Relaxed structures: MnFeCo3Ni3

Biaxial strain was applied to MnFeCo3Ni3 in the (001) plane. Positive strain is tensile. The atoms and the rest of the lattice relaxed, so that the only stress is the imposed one.

MnFeCo3Ni3 (P4mm), +0.75% biaxial strain in the (001) plane, spin-polarized, relaxed in PBEsol (VASP):
{"group": "P4mm", "cell": {"a": 3.509, "c": 6.902}, "sites": [["Co", "1b", 0.5, 0.5, 0.0011], ["Co", "2c", 0, 0.5, 0.2522], ["Fe", "1a", 0, 0, 0.4944], ["Mn", "1a", 0, 0, 0.0022], ["Ni", "1b", 0.5, 0.5, 0.4998], ["Ni", "2c", 0, 0.5, 0.7491]]}

MnFeCo3Ni3 (P4mm), +1.5% biaxial strain in the (001) plane, spin-polarized, relaxed in PBEsol (VASP):
{"group": "P4mm", "cell": {"a": 3.536, "c": 6.845}, "sites": [["Co", "1b", 0.5, 0.5, 0.0016], ["Co", "2c", 0, 0.5, 0.2524], ["Fe", "1a", 0, 0, 0.4941], ["Mn", "1a", 0, 0, 0.0018], ["Ni", "1b", 0.5, 0.5, 0.4998], ["Ni", "2c", 0, 0.5, 0.7489]]}

MnFeCo3Ni3 (P4mm), +2.25% biaxial strain in the (001) plane, spin-polarized, relaxed in PBEsol (VASP):
{"group": "P4mm", "cell": {"a": 3.562, "c": 6.786}, "sites": [["Co", "1b", 0.5, 0.5, 0.0021], ["Co", "2c", 0, 0.5, 0.2527], ["Fe", "1a", 0, 0, 0.4938], ["Mn", "1a", 0, 0, 0.0015], ["Ni", "1b", 0.5, 0.5, 0.4998], ["Ni", "2c", 0, 0.5, 0.7487]]}

MnFeCo3Ni3 (P4mm), +2.25% biaxial strain in the (001) plane, other dimensions held, spin-polarized, relaxed in PBEsol (VASP):
{"group": "P4mm", "cell": {"a": 3.562, "c": 6.959}, "sites": [["Co", "1b", 0.5, 0.5, 0.0023], ["Co", "2c", 0, 0.5, 0.2534], ["Fe", "1a", 0, 0, 0.4943], ["Mn", "1a", 0, 0, 0.0001], ["Ni", "1b", 0.5, 0.5, 0.5002], ["Ni", "2c", 0, 0.5, 0.7482]]}
